Relaxed structures: Ti3NbCN3

In Ti3NbCN3, every Nb atom was replaced by V, Mo or Ru. Each began in the structure of Ti3NbCN3, and the atoms and the lattice relaxed within its symmetry.

Ti3MoCN3 (R3m), unstable to distortion according to a learned potential, relaxed in r2SCAN:
{"group": "R3m", "cell": {"a": 3.011, "c": 29.813}, "sites": [["C", "3a", 0, 0, 0.1266], ["Mo", "3a", 0, 0, 0.7527], ["N", "3a", 0, 0, 0.3711], ["N", "3a", 0, 0, 0.6245], ["N", "3a", 0, 0, 0.8761], ["Ti", "3a", 0, 0, 0.2511], ["Ti", "3a", 0, 0, 0.4997], ["Ti", "3a", 0, 0, 0.9982]]}

Ti3RuCN3 (R3m), unstable to distortion according to a learned potential, relaxed in r2SCAN:
{"group": "R3m", "cell": {"a": 3.047, "c": 29.543}, "sites": [["C", "3a", 0, 0, 0.8774], ["N", "3a", 0, 0, 0.1248], ["N", "3a", 0, 0, 0.3764], ["N", "3a", 0, 0, 0.6326], ["Ru", "3a", 0, 0, 0.24], ["Ti", "3a", 0, 0, 0.5007], ["Ti", "3a", 0, 0, 0.7496], ["Ti", "3a", 0, 0, 0.9985]]}

Ti3RuCN3 (R3m), held on the lattice of Ti3NbCN3, relaxed in PBEsol:
{"group": "R3m", "cell": {"a": 3.019, "c": 29.658}, "sites": [["C", "3a", 0, 0, 0.877], ["N", "3a", 0, 0, 0.125], ["N", "3a", 0, 0, 0.3764], ["N", "3a", 0, 0, 0.6323], ["Ru", "3a", 0, 0, 0.2405], ["Ti", "3a", 0, 0, 0.5001], ["Ti", "3a", 0, 0, 0.7494], ["Ti", "3a", 0, 0, 0.9993]]}

Ti3RuCN3 (R3m), held on the lattice of Ti3NbCN3, relaxed in r2SCAN:
{"group": "R3m", "cell": {"a": 3.038, "c": 29.906}, "sites": [["C", "3a", 0, 0, 0.877], ["N", "3a", 0, 0, 0.1248], ["N", "3a", 0, 0, 0.3767], ["N", "3a", 0, 0, 0.6331], ["Ru", "3a", 0, 0, 0.2395], ["Ti", "3a", 0, 0, 0.5004], ["Ti", "3a", 0, 0, 0.7496], ["Ti", "3a", 0, 0, 0.9988]]}
